Relaxed structures: Cr3Si

The amount of As in Cr3Si was varied, by putting it in place of one Si atom in cells of 32 and 16 atoms. In each cell the atoms and the lattice relaxed.

Cr3Si (Pm-3n), relaxed in PBE (Quantum ESPRESSO):
{"group": "Pm-3n", "cell": {"a": 4.512}, "sites": [["Cr", "6c", 0, 0.5, 0.25], ["Si", "2a", 0, 0, 0]]}

Cr3Si (Pm-3n), relaxed in PBEsol (VASP):
{"group": "Pm-3n", "cell": {"a": 4.458}, "sites": [["Cr", "6c", 0, 0.5, 0.25], ["Si", "2a", 0, 0, 0]]}

Cr3Si (Pm-3n), relaxed in TPSS (VASP):
{"group": "Pm-3n", "cell": {"a": 4.471}, "sites": [["Cr", "6c", 0, 0.5, 0.25], ["Si", "2a", 0, 0, 0]]}

As substituting for Si in Cr3Si (Pm-3n), 12.5% As, relaxed in PBE (Quantum ESPRESSO):
{"group": "Im-3", "cell": {"a": 9.041}, "sites": [["As", "2a", 0, 0, 0], ["Cr", "24g", 0, 0.2504, 0.3751], ["Cr", "24g", 0, 0.2523, 0.1263], ["Si", "6b", 0, 0, 0.5], ["Si", "8c", 0.25, 0.25, 0.25]]}

As substituting for Si in Cr3Si (Pm-3n), 12.5% As, relaxed in PBEsol (VASP):
{"group": "Im-3", "cell": {"a": 8.93}, "sites": [["As", "2a", 0, 0, 0], ["Cr", "24g", 0, 0.2504, 0.375], ["Cr", "24g", 0, 0.252, 0.1264], ["Si", "6b", 0, 0, 0.5], ["Si", "8c", 0.25, 0.25, 0.25]]}

As substituting for Si in Cr3Si (Pm-3n), 12.5% As, relaxed in TPSS (VASP):
{"group": "Im-3", "cell": {"a": 8.958}, "sites": [["As", "2a", 0, 0, 0], ["Cr", "24g", 0, 0.2504, 0.3751], ["Cr", "24g", 0, 0.2521, 0.1263], ["Si", "6b", 0, 0, 0.5], ["Si", "8c", 0.25, 0.25, 0.25]]}

As substituting for Si in Cr3Si (Pm-3n), 25% As, relaxed in PBE (Quantum ESPRESSO):
{"group": "Fm-3", "cell": {"a": 9.06}, "sites": [["As", "4b", 0, 0, 0.5], ["Cr", "48h", 0, 0.2478, 0.1261], ["Si", "4a", 0, 0, 0], ["Si", "8c", 0.25, 0.25, 0.25]]}

As substituting for Si in Cr3Si (Pm-3n), 25% As, relaxed in PBEsol (VASP):
{"group": "Fm-3", "cell": {"a": 8.945}, "sites": [["As", "4b", 0, 0, 0.5], ["Cr", "48h", 0, 0.2481, 0.1263], ["Si", "4a", 0, 0, 0], ["Si", "8c", 0.25, 0.25, 0.25]]}

As substituting for Si in Cr3Si (Pm-3n), 25% As, relaxed in TPSS (VASP):
{"group": "Fm-3", "cell": {"a": 8.974}, "sites": [["As", "4b", 0, 0, 0.5], ["Cr", "48h", 0, 0.248, 0.1262], ["Si", "4a", 0, 0, 0], ["Si", "8c", 0.25, 0.25, 0.25]]}
